Relaxed structures: Cd3ZnS3Se

In Cd3ZnS3Se, every Zn atom was replaced by Be, Mg, Sn or Hg. Each began in the structure of Cd3ZnS3Se, and the atoms and the lattice relaxed within its symmetry.

Cd3ZnS3Se (P4/mmm), unstable to distortion according to a learned potential, relaxed in PBEsol (VASP):
{"group": "P4/mmm", "cell": {"a": 5.406, "c": 5.353}, "sites": [["Cd", "1b", 0, 0, 0.5], ["Cd", "2f", 0, 0.5, 0], ["S", "1a", 0, 0, 0], ["S", "2e", 0, 0.5, 0.5], ["Se", "1c", 0.5, 0.5, 0], ["Zn", "1d", 0.5, 0.5, 0.5]]}

Cd3ZnS3Se (P4/mmm), unstable to distortion according to a learned potential, relaxed in LDA (SIESTA):
{"group": "P4/mmm", "cell": {"a": 5.35, "c": 5.316}, "sites": [["Cd", "1b", 0, 0, 0.5], ["Cd", "2f", 0, 0.5, 0], ["S", "1a", 0, 0, 0], ["S", "2e", 0, 0.5, 0.5], ["Se", "1c", 0.5, 0.5, 0], ["Zn", "1d", 0.5, 0.5, 0.5]]}

Cd3BeS3Se (P4/mmm), unstable to distortion according to a learned potential, relaxed in PBEsol (VASP):
{"group": "P4/mmm", "cell": {"a": 5.366, "c": 5.277}, "sites": [["Be", "1d", 0.5, 0.5, 0.5], ["Cd", "1b", 0, 0, 0.5], ["Cd", "2f", 0, 0.5, 0], ["S", "1a", 0, 0, 0], ["S", "2e", 0, 0.5, 0.5], ["Se", "1c", 0.5, 0.5, 0]]}

Cd3MgS3Se (P4/mmm), relaxed in PBEsol (VASP):
{"group": "P4/mmm", "cell": {"a": 5.426, "c": 5.423}, "sites": [["Cd", "1b", 0, 0, 0.5], ["Cd", "2f", 0, 0.5, 0], ["Mg", "1d", 0.5, 0.5, 0.5], ["S", "1a", 0, 0, 0], ["S", "2e", 0, 0.5, 0.5], ["Se", "1c", 0.5, 0.5, 0]]}

Cd3SnS3Se (P4/mmm), relaxed in PBEsol (VASP):
{"group": "P4/mmm", "cell": {"a": 5.523, "c": 5.572}, "sites": [["Cd", "1b", 0, 0, 0.5], ["Cd", "2f", 0, 0.5, 0], ["S", "1a", 0, 0, 0], ["S", "2e", 0, 0.5, 0.5], ["Se", "1c", 0.5, 0.5, 0], ["Sn", "1d", 0.5, 0.5, 0.5]]}

Cd3HgS3Se (P4/mmm), unstable to distortion according to a learned potential, relaxed in PBEsol (VASP):
{"group": "P4/mmm", "cell": {"a": 5.498, "c": 5.451}, "sites": [["Cd", "1b", 0, 0, 0.5], ["Cd", "2f", 0, 0.5, 0], ["Hg", "1d", 0.5, 0.5, 0.5], ["S", "1a", 0, 0, 0], ["S", "2e", 0, 0.5, 0.5], ["Se", "1c", 0.5, 0.5, 0]]}

Cd3HgS3Se (P4/mmm), unstable to distortion according to a learned potential, relaxed in LDA (SIESTA):
{"group": "P4/mmm", "cell": {"a": 5.433, "c": 5.418}, "sites": [["Cd", "1b", 0, 0, 0.5], ["Cd", "2f", 0, 0.5, 0], ["Hg", "1d", 0.5, 0.5, 0.5], ["S", "1a", 0, 0, 0], ["S", "2e", 0, 0.5, 0.5], ["Se", "1c", 0.5, 0.5, 0]]}

Cd3SnS3Se (P4/mmm), held on the lattice of Cd3ZnS3Se, relaxed in r2SCAN (VASP):
{"group": "P4/mmm", "cell": {"a": 5.46, "c": 5.401}, "sites": [["Cd", "1b", 0, 0, 0.5], ["Cd", "2f", 0, 0.5, 0], ["S", "1a", 0, 0, 0], ["S", "2e", 0, 0.5, 0.5], ["Se", "1c", 0.5, 0.5, 0], ["Sn", "1d", 0.5, 0.5, 0.5]]}

Cd3SnS3Se (P4/mmm), held on the lattice of Cd3ZnS3Se, relaxed in PBEsol (VASP):
{"group": "P4/mmm", "cell": {"a": 5.406, "c": 5.353}, "sites": [["Cd", "1b", 0, 0, 0.5], ["Cd", "2f", 0, 0.5, 0], ["S", "1a", 0, 0, 0], ["S", "2e", 0, 0.5, 0.5], ["Se", "1c", 0.5, 0.5, 0], ["Sn", "1d", 0.5, 0.5, 0.5]]}
